Relaxed structures: Co7Cu3

The amount of Li in Co7Cu3 was varied, by putting it in place of one Cu atom (site 1 of 3) in cells of 40 and 20 atoms. In each cell the atoms and the lattice relaxed.

Co7Cu3 (P3m1), spin-polarized, relaxed in r2SCAN:
{"group": "P3m1", "cell": {"a": 2.478, "c": 20.507}, "sites": [["Co", "1a", 0, 0, 0.1489], ["Co", "1a", 0, 0, 0.5536], ["Co", "1a", 0, 0, 0.9507], ["Co", "1c", "2/3", "1/3", 0.0499], ["Co", "1c", "2/3", "1/3", 0.2447], ["Co", "1c", "2/3", "1/3", 0.648], ["Co", "1c", "2/3", "1/3", 0.8547], ["Cu", "1a", 0, 0, 0.3476], ["Cu", "1a", 0, 0, 0.7514], ["Cu", "1c", "2/3", "1/3", 0.4504]]}

Li substituting for Cu (site 1 of 3) in Co7Cu3 (P3m1), 8.33% Li, spin-polarized, relaxed in r2SCAN:
{"group": "P3m1", "cell": {"a": 4.954, "c": 20.526}, "sites": [["Co", "1a", 0, 0, 0.1489], ["Co", "1a", 0, 0, 0.5534], ["Co", "1a", 0, 0, 0.9503], ["Co", "1b", "1/3", "2/3", 0.0494], ["Co", "1b", "1/3", "2/3", 0.2464], ["Co", "1b", "1/3", "2/3", 0.6482], ["Co", "1b", "1/3", "2/3", 0.8545], ["Co", "3d", 0.0003, 0.5002, 0.9507], ["Co", "3d", 0.0007, 0.5003, 0.554], ["Co", "3d", 0.0011, 0.5005, 0.1486], ["Co", "3d", 0.3334, 0.1667, 0.8547], ["Co", "3d", 0.3334, 0.1667, 0.6481], ["Co", "3d", 0.3334, 0.1667, 0.0498], ["Co", "3d", 0.3343, 0.1671, 0.2439], ["Cu", "1a", 0, 0, 0.7515], ["Cu", "1b", "1/3", "2/3", 0.4495], ["Cu", "3d", 0.3347, 0.1673, 0.451], ["Cu", "3d", 0.5, 0, 0.7515], ["Cu", "3d", 0.5006, 0.0012, 0.3477], ["Li", "1a", 0, 0, 0.3482]]}

Li substituting for Cu (site 1 of 3) in Co7Cu3 (P3m1), 8.33% Li, spin-polarized, relaxed in PBEsol:
{"group": "P3m1", "cell": {"a": 4.93, "c": 20.237}, "sites": [["Co", "1a", 0, 0, 0.1478], ["Co", "1a", 0, 0, 0.5537], ["Co", "1a", 0, 0, 0.9514], ["Co", "1b", "1/3", "2/3", 0.0495], ["Co", "1b", "1/3", "2/3", 0.2449], ["Co", "1b", "1/3", "2/3", 0.6488], ["Co", "1b", "1/3", "2/3", 0.8554], ["Co", "3d", 0.0007, 0.5003, 0.5541], ["Co", "3d", 0.0009, 0.5004, 0.1476], ["Co", "3d", 0.3333, 0.1666, 0.8555], ["Co", "3d", 0.3333, 0.1667, 0.6487], ["Co", "3d", 0.3334, 0.1667, 0.0496], ["Co", "3d", 0.3345, 0.1672, 0.2432], ["Co", "3d", 0.5001, 0.0001, 0.9514], ["Cu", "1a", 0, 0, 0.7522], ["Cu", "1b", "1/3", "2/3", 0.4496], ["Cu", "3d", 0.3345, 0.1673, 0.4509], ["Cu", "3d", 0.5, 0.0001, 0.7523], ["Cu", "3d", 0.5004, 0.0008, 0.3466], ["Li", "1a", 0, 0, 0.3472]]}

Li substituting for Cu (site 1 of 3) in Co7Cu3 (P3m1), 16.7% Li, spin-polarized, relaxed in r2SCAN:
20
Lattice="2.4773 0 0 -1.2387 2.1454 0 0 0 41.2728" pbc="T T T"
Co 1.239 0.715 0.95
Co 0 0 2.976
Co 1.239 0.715 4.97
Li 0 0 7.196
Cu 1.239 0.715 9.387
Co 0 0 11.519
Co 1.239 0.715 13.452
Cu 0 0 15.575
Co 1.239 0.715 17.693
Co 0 0 19.663
Co 1.239 0.715 21.699
Co 0 0 23.732
Co 1.239 0.715 25.699
Cu 0 0 27.809
Cu 1.239 0.715 29.918
Co 0 0 32.035
Co 1.239 0.715 33.971
Cu 0 0 36.094
Co 1.239 0.715 38.212
Co 0 0 40.179

Li substituting for Cu (site 1 of 3) in Co7Cu3 (P3m1), 16.7% Li, spin-polarized, relaxed in PBEsol:
20
Lattice="2.4655 0 0 -1.2328 2.1352 0 0 0 40.6386" pbc="T T T"
Co 1.233 0.712 0.945
Co 0 0 2.929
Co 1.233 0.712 4.872
Li 0 0 7.044
Cu 1.233 0.712 9.226
Co 0 0 11.326
Co 1.233 0.712 13.244
Cu 0 0 15.339
Co 1.233 0.712 17.429
Co 0 0 19.37
Co 1.233 0.712 21.356
Co 0 0 23.341
Co 1.233 0.712 25.281
Cu 0 0 27.365
Cu 1.233 0.712 29.467
Co 0 0 31.557
Co 1.233 0.712 33.474
Cu 0 0 35.568
Co 1.233 0.712 37.657
Co 0 0 39.598
